Crystal record: Pb3HfTi2O9 (P4mm)

Pb3HfTi2O9 was modelled from Pb3ZrTi2O9 (P4mm; itself made from PbTiO3 by substitution) by replacing Zr by Hf. Relaxed with PBE (VASP) in place of PBE (our DFT code), this cell has proportions that differ by 3%, so its geometry is uncertain.

How was it computed?
The geometry is from PBE (our DFT code, 420 eV cutoff) under symmetry constraints. Single-point runs followed with the hybrid HSE06 (our DFT code) and local-orbital PBEsol+U (SIESTA; U = 3.5 eV on Ti 3d).

Computing times, on virtual CPUs of a shared Intel Xeon (Granite Rapids) server
Method | k-points | One run
PBE (our DFT code) | 7×7×2 | 2.4 min on 1 CPU
PBEsol+U (SIESTA) | 7×7×2 | not given
r2SCAN (our DFT code) | 7×7×2 | 97 s on 1 CPU
HSE06 (our DFT code) | 4×4×1 | 6.9 min on 1 CPU
One run is the wall time to compute the 15-atom cell from scratch, at fixed geometry with those k-points, plus any analysis of its bands, orbitals and charges, which differs between methods.

 So the relaxed lattice, and any moduli, can be off. Spin-orbit coupling is left out of the properties listed below, though the crystal holds Pb.

Where are the atoms?
The crystal is tetragonal (P4mm). Its primitive cell in POSCAR format:
Pb3HfTi2O9
1.0
3.9157 0 0
0 3.9157 0
0 0 13.9917
O Ti Hf Pb
9 2 1 3
Direct
0 0.5 0.1526
0.5 0 0.1526
0.5 0.5 0.3363
0 0.5 0.5051
0.5 0 0.5051
0.5 0.5 0.6608
0 0.5 0.8267
0.5 0 0.8267
0.5 0.5 0.983
0.5 0.5 0.536
0.5 0.5 0.8583
0.5 0.5 0.1989
0 0 0.0388
0 0 0.3943
0 0 0.7149

What is known of its stability?
At 0 K, PBE finds no imaginary vibration at the zone centre.

What does the calculation predict?
Band gap (eV): PBE gives 1.82, HSE06 gives 3.07, PBEsol+U gives 2.26
Formation energy (eV/atom): PBE gives −2.361
Volume per atom (Å³): PBE gives 14.30
Bulk modulus (GPa): PBE gives 60
Harmonic-mean electron mass (m_e): PBE gives 0.967, PBEsol+U gives 0.331

In PBE the gap is indirect; the valence edge is mainly O p and Pb s; the conduction edge is mainly Ti d. PBEsol in the program VASP disagrees on the volume per atom, giving 12.89 Å³.